Relaxed structures: MgCdZn2Te4

In MgCdZn2Te4, every Te atom was replaced by S or Se. Each began in the structure of MgCdZn2Te4, and the atoms and the lattice relaxed within its symmetry.

MgCdZn2Te4 (Amm2), relaxed in r2SCAN+D3(BJ) (our DFT code):
{"group": "Amm2", "cell": {"a": 4.419, "b": 8.826, "c": 12.672}, "sites": [["Cd", "2a", 0, 0, 0.7513], ["Mg", "2a", 0, 0, 0.2485], ["Te", "2b", 0.5, 0, 0.1171], ["Te", "2b", 0.5, 0, 0.6154], ["Te", "4d", 0, 0.2462, 0.3839], ["Zn", "4e", 0.5, 0.2496, 0.9999]]}

MgCdZn2Te4 (Amm2), relaxed in optB88-vdW (CP2K):
{"group": "Amm2", "cell": {"a": 4.519, "b": 9.009, "c": 12.843}, "sites": [["Cd", "2a", 0, 0, 0.7574], ["Mg", "2a", 0, 0, 0.2416], ["Te", "2b", 0.5, 0, 0.1127], ["Te", "2b", 0.5, 0, 0.6212], ["Te", "4d", 0, 0.2408, 0.3834], ["Zn", "4e", 0.5, 0.2441, 0.5001]]}

MgCdZn2Te4 (Amm2), relaxed in LDA (SIESTA):
{"group": "Amm2", "cell": {"a": 4.404, "b": 8.791, "c": 12.526}, "sites": [["Cd", "2a", 0, 0, 0.7512], ["Mg", "2a", 0, 0, 0.2485], ["Te", "2b", 0.5, 0, 0.1166], ["Te", "2b", 0.5, 0, 0.6164], ["Te", "4d", 0, 0.2476, 0.3837], ["Zn", "4e", 0.5, 0.2497, 0.9999]]}

MgCdZn2Se4 (Amm2), relaxed in r2SCAN (our DFT code):
{"group": "Amm2", "cell": {"a": 4.123, "b": 8.237, "c": 11.809}, "sites": [["Cd", "2a", 0, 0, 0.7515], ["Mg", "2a", 0, 0, 0.2485], ["Se", "2b", 0.5, 0, 0.1181], ["Se", "2b", 0.5, 0, 0.6135], ["Se", "4d", 0, 0.2439, 0.3843], ["Zn", "4e", 0.5, 0.2489, 0.9999]]}

MgCdZn2Se4 (Amm2), relaxed in PBEsol (our DFT code):
{"group": "Amm2", "cell": {"a": 4.101, "b": 8.184, "c": 11.755}, "sites": [["Cd", "2a", 0, 0, 0.7516], ["Mg", "2a", 0, 0, 0.2482], ["Se", "2b", 0.5, 0, 0.1171], ["Se", "2b", 0.5, 0, 0.614], ["Se", "4d", 0, 0.2446, 0.3847], ["Zn", "4e", 0.5, 0.2491, 0.9999]]}

MgCdZn2Se4 (Amm2), relaxed in r2SCAN+D3(BJ) (our DFT code):
{"group": "Amm2", "cell": {"a": 4.099, "b": 8.189, "c": 11.752}, "sites": [["Cd", "2a", 0, 0, 0.7517], ["Mg", "2a", 0, 0, 0.2484], ["Se", "2b", 0.5, 0, 0.1181], ["Se", "2b", 0.5, 0, 0.6135], ["Se", "4d", 0, 0.2436, 0.3843], ["Zn", "4e", 0.5, 0.2488, 0.9999]]}

MgCdZn2Se4 (Amm2), relaxed in LDA (SIESTA):
{"group": "Amm2", "cell": {"a": 4.096, "b": 8.17, "c": 11.656}, "sites": [["Cd", "2a", 0, 0, 0.7513], ["Mg", "2a", 0, 0, 0.2484], ["Se", "2b", 0.5, 0, 0.118], ["Se", "2b", 0.5, 0, 0.6143], ["Se", "4d", 0, 0.2451, 0.3841], ["Zn", "4e", 0.5, 0.2486, 0.9998]]}
